Relaxed structures: SrCaSn2Te4

One point defect at a time was put into SrCaSn2Te4: Sn vacancy (site 1 of 2); Te vacancy (next to 2 Ca, 3 Sn and 1 Sr); Sn-on-Te antisite (next to 2 Ca, 3 Sn and 1 Sr). The perfect cell has 32 atoms. Its lattice was held, and the atoms relaxed.

A neutral Sn vacancy (site 1 of 2) in SrCaSn2Te4 (P2/m), 32-atom cell, relaxed in r2SCAN:
{"group": "C2/m", "cell": {"a": 15.861, "b": 18.309, "c": 9.212, "beta": 125.06}, "sites": [["Ca", "2a", 0, 0, 0], ["Ca", "2b", 0, 0.5, 0], ["Ca", "4g", 0, 0.2477, 0], ["Sn", "2c", 0, 0, 0.5], ["Sn", "4h", 0, 0.2554, 0.5], ["Sn", "8j", 0.248, 0.3767, 0.505], ["Sr", "8j", 0.2444, 0.3764, 0.9921], ["Te", "4i", 0.2422, 0, 0.2558], ["Te", "4i", 0.2476, 0.5, 0.2567], ["Te", "8j", 0.0006, 0.1237, 0.2522], ["Te", "8j", 0.0093, 0.3695, 0.2511], ["Te", "8j", 0.2487, 0.2518, 0.7415]]}

A neutral Sn vacancy (site 1 of 2) in SrCaSn2Te4 (P2/m), 32-atom cell, relaxed in PBEsol:
{"group": "C2/m", "cell": {"a": 15.622, "b": 18.036, "c": 9.096, "beta": 124.95}, "sites": [["Ca", "2a", 0, 0, 0], ["Ca", "2b", 0, 0.5, 0], ["Ca", "4g", 0, 0.2482, 0], ["Sn", "2c", 0, 0, 0.5], ["Sn", "4h", 0, 0.2547, 0.5], ["Sn", "8j", 0.2493, 0.3762, 0.5046], ["Sr", "8j", 0.2441, 0.3764, 0.9911], ["Te", "4i", 0.2422, 0, 0.2553], ["Te", "4i", 0.2484, 0.5, 0.2582], ["Te", "8j", 0.0008, 0.1241, 0.2531], ["Te", "8j", 0.0094, 0.3701, 0.2513], ["Te", "8j", 0.2487, 0.2509, 0.741]]}

A neutral Te vacancy (next to 2 Ca, 3 Sn and 1 Sr) in SrCaSn2Te4 (P2/m), 32-atom cell, relaxed in r2SCAN:
31
Lattice="5.2915 0 7.5401 -7.9305 9.1543 0 -7.9305 -9.1543 0" pbc="T T T"
Sr -8 0 0.007
Ca -3.845 -2.526 0.137
Ca -3.845 2.526 0.137
Te -2.688 0 1.832
Te -6.597 -6.916 1.932
Te -10.618 -4.424 1.926
Te -6.513 -2.251 1.854
Te -10.606 0 1.949
Te -6.513 2.251 1.854
Te -10.618 4.424 1.926
Te -6.597 6.916 1.932
Sn -9.326 -2.253 3.715
Sn -9.326 2.253 3.715
Sn -5.263 -4.539 3.839
Sn -1.084 -1.913 3.768
Sn -5.328 0 3.784
Sn 2.127 0 3.839
Sn -1.084 1.913 3.768
Sn -5.263 4.539 3.839
Te -4.067 -6.84 5.6
Te -4.015 -2.264 5.581
Te -7.847 0 5.644
Te -4.015 2.264 5.581
Te -4.067 6.84 5.6
Te -7.852 -4.639 5.655
Te -7.852 4.639 5.655
Sr -10.585 0 7.442
Sr -2.641 -4.55 7.518
Ca -6.582 -2.273 7.503
Ca -6.582 2.273 7.503
Sr -2.641 4.55 7.518

A neutral Te vacancy (next to 2 Ca, 3 Sn and 1 Sr) in SrCaSn2Te4 (P2/m), 32-atom cell, relaxed in PBEsol:
31
Lattice="5.2115 0 7.455 -7.8112 9.0181 0.0005 -7.8112 -9.0181 0.0005" pbc="T T T"
Sr -7.872 0 0.009
Ca -3.821 -2.414 0.081
Ca -3.821 2.414 0.081
Te -2.669 0 1.823
Te -6.467 -6.789 1.913
Te -2.637 -4.576 1.919
Te -6.431 -2.235 1.856
Te -10.483 0 1.931
Te -6.431 2.235 1.856
Te -2.637 4.576 1.919
Te -6.467 6.789 1.913
Sn -5.189 -4.496 3.732
Sn -9.147 -2.213 3.694
Sn -5.206 0 3.723
Sn -9.147 2.213 3.694
Sn -5.189 4.496 3.732
Sn -1.13 -2.008 3.772
Sn -1.13 2.008 3.772
Sn 2.163 0 3.869
Te -4.003 -6.774 5.518
Te -3.93 -2.24 5.507
Te -3.93 2.24 5.507
Te -4.003 6.774 5.518
Te -7.756 -4.558 5.561
Te -7.735 0 5.571
Te -7.756 4.558 5.561
Sr -2.609 -4.51 7.434
Ca -6.478 -2.255 7.44
Sr -10.416 0 7.405
Ca -6.478 2.255 7.44
Sr -2.609 4.51 7.434

A neutral Sn-on-Te antisite (next to 2 Ca, 3 Sn and 1 Sr) in SrCaSn2Te4 (P2/m), 32-atom cell, spin-polarized, relaxed in r2SCAN:
32
Lattice="5.2915 0 7.5401 -7.9305 9.1543 0 -7.9305 -9.1543 0" pbc="T T T"
Sr -7.953 -4.591 0.001
Sr -7.972 0 0.034
Sr -0.032 0 0.013
Sr -7.953 4.591 0.001
Ca -3.959 -2.37 0.055
Ca -3.959 2.37 0.055
Te -2.784 0 1.804
Te -6.53 -6.87 1.926
Te -2.724 -4.66 1.873
Te -6.578 -2.298 1.924
Te -10.678 0 1.934
Te -6.578 2.298 1.924
Te -2.724 4.66 1.873
Te -6.53 6.87 1.926
Sn -5.234 -4.59 3.709
Sn -5.22 0 3.7
Sn -5.234 4.59 3.709
Sn -9.267 -2.283 3.767
Sn 2.565 0 3.81
Sn -9.267 2.283 3.767
Sn -1.18 -2.241 3.993
Sn -1.18 2.241 3.993
Sn 0.098 0 5.547
Te -4.041 -6.882 5.584
Te -7.903 -4.578 5.61
Te -3.98 -2.281 5.586
Te -7.901 0 5.629
Te -3.98 2.281 5.586
Te -7.903 4.578 5.61
Te -4.041 6.882 5.584
Ca -6.607 -2.261 7.519
Ca -6.607 2.261 7.519

A neutral Sn-on-Te antisite (next to 2 Ca, 3 Sn and 1 Sr) in SrCaSn2Te4 (P2/m), 32-atom cell, spin-polarized, relaxed in PBEsol (doubtful):
32
Lattice="5.2115 0 7.455 -7.8112 9.0181 0.0005 -7.8112 -9.0181 0.0005" pbc="T T T"
Sr -7.813 -4.523 0.002
Ca -3.889 -2.306 0.038
Sr -7.837 0 0.023
Sr -0.003 0 0.006
Ca -3.889 2.306 0.038
Sr -7.813 4.523 0.002
Te -6.424 -6.776 1.909
Te -2.67 -4.554 1.855
Te -6.473 -2.253 1.91
Te -10.523 0 1.892
Te -2.678 0 1.859
Te -6.473 2.253 1.91
Te -2.67 4.554 1.855
Te -6.424 6.776 1.909
Sn -5.187 -4.516 3.679
Sn -9.132 -2.268 3.712
Sn -5.178 0 3.706
Sn -9.132 2.268 3.712
Sn -5.187 4.516 3.679
Sn 2.521 0 3.824
Sn -1.227 -2.123 3.894
Sn -1.227 2.123 3.894
Te -3.968 -6.783 5.515
Te -7.778 -4.513 5.533
Te -3.921 -2.25 5.526
Te -7.776 0 5.533
Sn 0.099 0 5.542
Te -3.921 2.25 5.526
Te -7.778 4.513 5.533
Te -3.968 6.783 5.515
Ca -6.518 -2.251 7.427
Ca -6.518 2.251 7.427
